Relaxed structures: MnGeO2

Biaxial strain was applied to MnGeO2 in the (010) plane. Positive strain is tensile. Indices refer to the conventional cell of the ordered crystal (Cmc21). The atoms and the rest of the lattice relaxed, so that the only stress is the imposed one.

MnGeO2 (Cmc21), spin-polarized, unstable to distortion according to a learned potential, relaxed in rev-vdW-DF2 (VASP):
{"group": "Cmc2_1", "cell": {"a": 3.091, "b": 14.978, "c": 4.669}, "sites": [["Ge", "4a", 0, 0.1005, 0.4842], ["Mn", "4a", 0, 0.3218, 0.4906], ["O", "4a", 0, 0.2117, 0.7119], ["O", "4a", 0, 0.4318, 0.2165]]}

MnGeO2 (Cmc21), -2% biaxial strain in the (010) plane, spin-polarized, relaxed in r2SCAN+rVV10 (VASP):
{"group": "Cm", "cell": {"a": 15.071, "b": 2.975, "c": 4.614, "beta": 90.02}, "sites": [["Ge", "2a", 0.1037, 0.5, 0.4835], ["Ge", "2a", 0.3963, 0, 0.9836], ["Mn", "2a", 0.1742, 0, 0.0083], ["Mn", "2a", 0.3258, 0.5, 0.5085], ["O", "2a", 0.0635, 0, 0.6974], ["O", "2a", 0.2082, 0.5, 0.7137], ["O", "2a", 0.2918, 0, 0.2138], ["O", "2a", 0.4365, 0.5, 0.1977]]}

MnGeO2 (Cmc21), -2% biaxial strain in the (010) plane, spin-polarized, relaxed in rev-vdW-DF2 (VASP):
{"group": "Cmc2_1", "cell": {"a": 3.029, "b": 15.171, "c": 4.577}, "sites": [["Ge", "4a", 0, 0.4, 0.9802], ["Mn", "4a", 0, 0.1784, 0.9955], ["O", "4a", 0, 0.0675, 0.7198], ["O", "4a", 0, 0.2893, 0.2078]]}

MnGeO2 (Cmc21), -1% biaxial strain in the (010) plane, spin-polarized, relaxed in r2SCAN+rVV10 (VASP):
{"group": "Cm", "cell": {"a": 14.95, "b": 3.006, "c": 4.661, "beta": 90.01}, "sites": [["Ge", "2a", 0.1042, 0.5, 0.5152], ["Ge", "2a", 0.3958, 0, 0.015], ["Mn", "2a", 0.1737, 0, 0.9937], ["Mn", "2a", 0.3263, 0.5, 0.4937], ["O", "2a", 0.064, 0, 0.3048], ["O", "2a", 0.2088, 0.5, 0.2833], ["O", "2a", 0.2912, 0, 0.7832], ["O", "2a", 0.4361, 0.5, 0.8047]]}

MnGeO2 (Cmc21), -1% biaxial strain in the (010) plane, spin-polarized, relaxed in rev-vdW-DF2 (VASP):
{"group": "Cmc2_1", "cell": {"a": 3.06, "b": 15.069, "c": 4.623}, "sites": [["Ge", "4a", 0, 0.3997, 0.5179], ["Mn", "4a", 0, 0.1783, 0.5069], ["O", "4a", 0, 0.0679, 0.782], ["O", "4a", 0, 0.2888, 0.29]]}

MnGeO2 (Cmc21), +1% biaxial strain in the (010) plane, spin-polarized, relaxed in r2SCAN+rVV10 (VASP):
{"group": "Cm", "cell": {"a": 14.689, "b": 3.066, "c": 4.755, "beta": 90.03}, "sites": [["Ge", "2a", 0.1047, 0.5, 0.4879], ["Ge", "2a", 0.3953, 0, 0.9884], ["Mn", "2a", 0.1728, 0, 0.0012], ["Mn", "2a", 0.3272, 0.5, 0.5014], ["O", "2a", 0.0644, 0, 0.6922], ["O", "2a", 0.2099, 0.5, 0.7212], ["O", "2a", 0.2901, 0, 0.2214], ["O", "2a", 0.4356, 0.5, 0.1927]]}

MnGeO2 (Cmc21), +1% biaxial strain in the (010) plane, spin-polarized, relaxed in rev-vdW-DF2 (VASP):
{"group": "Cmc2_1", "cell": {"a": 3.122, "b": 14.88, "c": 4.717}, "sites": [["Ge", "4a", 0, 0.1006, 0.4865], ["Mn", "4a", 0, 0.3218, 0.4876], ["O", "4a", 0, 0.2123, 0.7136], ["O", "4a", 0, 0.4314, 0.2155]]}

MnGeO2 (Cmc21), +2% biaxial strain in the (010) plane, spin-polarized, relaxed in r2SCAN+rVV10 (VASP):
{"group": "Cm", "cell": {"a": 14.526, "b": 3.097, "c": 4.802, "beta": 90.01}, "sites": [["Ge", "2a", 0.1049, 0.5, 0.4895], ["Ge", "2a", 0.3951, 0, 0.9896], ["Mn", "2a", 0.172, 0, 0.9993], ["Mn", "2a", 0.328, 0.5, 0.4994], ["O", "2a", 0.0643, 0, 0.6903], ["O", "2a", 0.2105, 0.5, 0.7239], ["O", "2a", 0.2895, 0, 0.2239], ["O", "2a", 0.4357, 0.5, 0.1905]]}

MnGeO2 (Cmc21), +2% biaxial strain in the (010) plane, spin-polarized, relaxed in rev-vdW-DF2 (VASP):
{"group": "Cmc2_1", "cell": {"a": 3.153, "b": 14.818, "c": 4.763}, "sites": [["Ge", "4a", 0, 0.3996, 0.9893], ["Mn", "4a", 0, 0.1787, 0.984], ["O", "4a", 0, 0.0692, 0.7154], ["O", "4a", 0, 0.2872, 0.2145]]}

MnGeO2 (Cmc21), +2% biaxial strain in the (010) plane, other dimensions held, spin-polarized, relaxed in r2SCAN+rVV10 (VASP):
{"group": "Cm", "cell": {"a": 14.829, "b": 3.097, "c": 4.802, "beta": 90.08}, "sites": [["Ge", "2a", 0.1061, 0.5, 0.4906], ["Ge", "2a", 0.3938, 0, 0.9911], ["Mn", "2a", 0.1741, 0, 0.9975], ["Mn", "2a", 0.3259, 0.5, 0.4978], ["O", "2a", 0.0672, 0, 0.693], ["O", "2a", 0.2108, 0.5, 0.7214], ["O", "2a", 0.2892, 0, 0.2215], ["O", "2a", 0.4328, 0.5, 0.1935]]}

MnGeO2 (Cmc21), +2% biaxial strain in the (010) plane, other dimensions held, spin-polarized, relaxed in rev-vdW-DF2 (VASP):
{"group": "Cmc2_1", "cell": {"a": 3.153, "b": 14.974, "c": 4.763}, "sites": [["Ge", "4a", 0, 0.3989, 0.9901], ["Mn", "4a", 0, 0.1797, 0.9831], ["O", "4a", 0, 0.0707, 0.7166], ["O", "4a", 0, 0.2871, 0.2134]]}
